Relaxed structures: Cs3Rb5Te4

In Cs3Rb5Te4, every Te atom was replaced by S or Se. Each began in the structure of Cs3Rb5Te4, and the atoms and the lattice relaxed within its symmetry.

Cs3Rb5Te4 (Pm), relaxed in HSE06:
{"group": "Pm", "cell": {"a": 9.293, "b": 5.711, "c": 11.34, "beta": 90.38}, "sites": [["Cs", "1a", 0.0261, 0, 0.8124], ["Cs", "1a", 0.1469, 0, 0.4236], ["Cs", "1a", 0.647, 0, 0.0787], ["Rb", "1a", 0.5257, 0, 0.6797], ["Rb", "1b", 0.3554, 0.5, 0.9271], ["Rb", "1b", 0.4834, 0.5, 0.3504], ["Rb", "1b", 0.855, 0.5, 0.5744], ["Rb", "1b", 0.9849, 0.5, 0.1488], ["Te", "1a", 0.2394, 0, 0.1045], ["Te", "1a", 0.7377, 0, 0.4015], ["Te", "1b", 0.254, 0.5, 0.6193], ["Te", "1b", 0.7445, 0.5, 0.8798]]}

Cs3Rb5Te4 (Pm), relaxed in HISS+SOC:
{"group": "Pm", "cell": {"a": 9.251, "b": 5.686, "c": 11.315, "beta": 90.36}, "sites": [["Cs", "1a", 0.0271, 0, 0.8126], ["Cs", "1a", 0.1475, 0, 0.4243], ["Cs", "1a", 0.6477, 0, 0.0779], ["Rb", "1a", 0.5266, 0, 0.6797], ["Rb", "1b", 0.3549, 0.5, 0.9275], ["Rb", "1b", 0.4815, 0.5, 0.3482], ["Rb", "1b", 0.8546, 0.5, 0.5739], ["Rb", "1b", 0.9831, 0.5, 0.1511], ["Te", "1a", 0.2398, 0, 0.1057], ["Te", "1a", 0.7381, 0, 0.4], ["Te", "1b", 0.2543, 0.5, 0.62], ["Te", "1b", 0.745, 0.5, 0.8791]]}

Cs3Rb5S4 (Pm), relaxed in PBEsol:
{"group": "Pm", "cell": {"a": 8.319, "b": 5.152, "c": 10.122, "beta": 90.15}, "sites": [["Cs", "1a", 0.0233, 0, 0.8154], ["Cs", "1a", 0.1457, 0, 0.4222], ["Cs", "1a", 0.6456, 0, 0.0805], ["Rb", "1a", 0.5224, 0, 0.678], ["Rb", "1b", 0.3566, 0.5, 0.9237], ["Rb", "1b", 0.4861, 0.5, 0.3488], ["Rb", "1b", 0.8556, 0.5, 0.5763], ["Rb", "1b", 0.987, 0.5, 0.151], ["S", "1a", 0.2386, 0, 0.1008], ["S", "1a", 0.7368, 0, 0.4044], ["S", "1b", 0.2559, 0.5, 0.6153], ["S", "1b", 0.7464, 0.5, 0.8835]]}

Cs3Rb5S4 (Pm), relaxed in HISS+SOC:
{"group": "Pm", "cell": {"a": 8.444, "b": 5.211, "c": 10.253, "beta": 90.22}, "sites": [["Cs", "1a", 0.0215, 0, 0.8137], ["Cs", "1a", 0.1441, 0, 0.4195], ["Cs", "1a", 0.6453, 0, 0.0834], ["Rb", "1a", 0.5195, 0, 0.6786], ["Rb", "1b", 0.3586, 0.5, 0.9221], ["Rb", "1b", 0.4898, 0.5, 0.3551], ["Rb", "1b", 0.8554, 0.5, 0.5781], ["Rb", "1b", 0.9927, 0.5, 0.1434], ["S", "1a", 0.2384, 0, 0.0977], ["S", "1a", 0.7351, 0, 0.4088], ["S", "1b", 0.254, 0.5, 0.6149], ["S", "1b", 0.7456, 0.5, 0.8847]]}

Cs3Rb5Se4 (Pm), relaxed in PBEsol:
{"group": "Pm", "cell": {"a": 8.593, "b": 5.314, "c": 10.496, "beta": 90.19}, "sites": [["Cs", "1a", 0.0259, 0, 0.8142], ["Cs", "1a", 0.147, 0, 0.4238], ["Cs", "1a", 0.6472, 0, 0.0786], ["Rb", "1a", 0.5246, 0, 0.6789], ["Rb", "1b", 0.3552, 0.5, 0.9257], ["Rb", "1b", 0.4828, 0.5, 0.3463], ["Rb", "1b", 0.8547, 0.5, 0.5749], ["Rb", "1b", 0.9837, 0.5, 0.1534], ["Se", "1a", 0.2393, 0, 0.1038], ["Se", "1a", 0.7375, 0, 0.4014], ["Se", "1b", 0.2556, 0.5, 0.6175], ["Se", "1b", 0.7463, 0.5, 0.8814]]}

Cs3Rb5Se4 (Pm), relaxed in r2SCAN:
{"group": "Pm", "cell": {"a": 8.686, "b": 5.4, "c": 10.662, "beta": 90.3}, "sites": [["Cs", "1a", 0.025, 0, 0.8107], ["Cs", "1a", 0.1491, 0, 0.4228], ["Cs", "1a", 0.6492, 0, 0.0798], ["Rb", "1a", 0.5242, 0, 0.6814], ["Rb", "1b", 0.354, 0.5, 0.9252], ["Rb", "1b", 0.4833, 0.5, 0.3467], ["Rb", "1b", 0.8538, 0.5, 0.5758], ["Rb", "1b", 0.9843, 0.5, 0.1528], ["Se", "1a", 0.2382, 0, 0.1021], ["Se", "1a", 0.7365, 0, 0.404], ["Se", "1b", 0.2566, 0.5, 0.6171], ["Se", "1b", 0.7455, 0.5, 0.8816]]}

Cs3Rb5Se4 (Pm), relaxed in HISS+SOC:
{"group": "Pm", "cell": {"a": 8.742, "b": 5.383, "c": 10.631, "beta": 90.26}, "sites": [["Cs", "1a", 0.0237, 0, 0.8128], ["Cs", "1a", 0.1456, 0, 0.4212], ["Cs", "1a", 0.6463, 0, 0.0814], ["Rb", "1a", 0.522, 0, 0.6793], ["Rb", "1b", 0.357, 0.5, 0.9242], ["Rb", "1b", 0.4869, 0.5, 0.3525], ["Rb", "1b", 0.855, 0.5, 0.5767], ["Rb", "1b", 0.989, 0.5, 0.1463], ["Se", "1a", 0.2391, 0, 0.1007], ["Se", "1a", 0.7365, 0, 0.4054], ["Se", "1b", 0.2538, 0.5, 0.6168], ["Se", "1b", 0.7451, 0.5, 0.8826]]}

Cs3Rb5Se4 (Pm), held on the lattice of Cs3Rb5Te4, relaxed in HSE06:
{"group": "Pm", "cell": {"a": 9.295, "b": 5.713, "c": 11.341, "beta": 90.42}, "sites": [["Cs", "1a", 0, 0, 0.8201], ["Cs", "1a", 0.1307, 0, 0.4095], ["Cs", "1a", 0.6384, 0, 0.0922], ["Rb", "1a", 0.4887, 0, 0.6659], ["Rb", "1b", 0.0256, 0.5, 0.1063], ["Rb", "1b", 0.3723, 0.5, 0.9085], ["Rb", "1b", 0.5159, 0.5, 0.3892], ["Rb", "1b", 0.8604, 0.5, 0.5948], ["Se", "1a", 0.2393, 0, 0.0735], ["Se", "1a", 0.7307, 0, 0.4362], ["Se", "1b", 0.2491, 0.5, 0.6051], ["Se", "1b", 0.7489, 0.5, 0.8987]]}

Cs3Rb5Se4 (Pm), held on the lattice of Cs3Rb5Te4, relaxed in PBEsol:
{"group": "Pm", "cell": {"a": 9.048, "b": 5.602, "c": 11.173, "beta": 90.33}, "sites": [["Cs", "1a", 0.0037, 0, 0.8195], ["Cs", "1a", 0.1342, 0, 0.4113], ["Cs", "1a", 0.6403, 0, 0.0907], ["Rb", "1a", 0.4949, 0, 0.6679], ["Rb", "1b", 0.0187, 0.5, 0.1145], ["Rb", "1b", 0.3684, 0.5, 0.9107], ["Rb", "1b", 0.5111, 0.5, 0.3819], ["Rb", "1b", 0.8596, 0.5, 0.5919], ["Se", "1a", 0.239, 0, 0.0788], ["Se", "1a", 0.7321, 0, 0.4298], ["Se", "1b", 0.2494, 0.5, 0.6073], ["Se", "1b", 0.7485, 0.5, 0.8956]]}

Cs3Rb5Se4 (Pm), held on the lattice of Cs3Rb5Te4, relaxed in r2SCAN:
{"group": "Pm", "cell": {"a": 9.173, "b": 5.709, "c": 11.358, "beta": 90.45}, "sites": [["Cs", "1a", 0.0044, 0, 0.8136], ["Cs", "1a", 0.135, 0, 0.4106], ["Cs", "1a", 0.6417, 0, 0.0916], ["Rb", "1a", 0.496, 0, 0.6731], ["Rb", "1b", 0.0203, 0.5, 0.1089], ["Rb", "1b", 0.3684, 0.5, 0.9104], ["Rb", "1b", 0.5115, 0.5, 0.3867], ["Rb", "1b", 0.8592, 0.5, 0.5926], ["Se", "1a", 0.2381, 0, 0.0762], ["Se", "1a", 0.7304, 0, 0.4338], ["Se", "1b", 0.2484, 0.5, 0.6092], ["Se", "1b", 0.7466, 0.5, 0.8936]]}

Cs3Rb5Se4 (Pm), held on the lattice of Cs3Rb5Te4, relaxed in HISS+SOC:
{"group": "Pm", "cell": {"a": 9.249, "b": 5.687, "c": 11.315, "beta": 90.37}, "sites": [["Cs", "1a", 0.13, 0, 0.4095], ["Cs", "1a", 0.6385, 0, 0.0922], ["Cs", "1a", 0.9991, 0, 0.8205], ["Rb", "1a", 0.4868, 0, 0.6651], ["Rb", "1b", 0.0266, 0.5, 0.1064], ["Rb", "1b", 0.3728, 0.5, 0.9083], ["Rb", "1b", 0.5165, 0.5, 0.3889], ["Rb", "1b", 0.8604, 0.5, 0.5953], ["Se", "1a", 0.2401, 0, 0.0733], ["Se", "1a", 0.7309, 0, 0.4364], ["Se", "1b", 0.2489, 0.5, 0.6048], ["Se", "1b", 0.7495, 0.5, 0.8993]]}
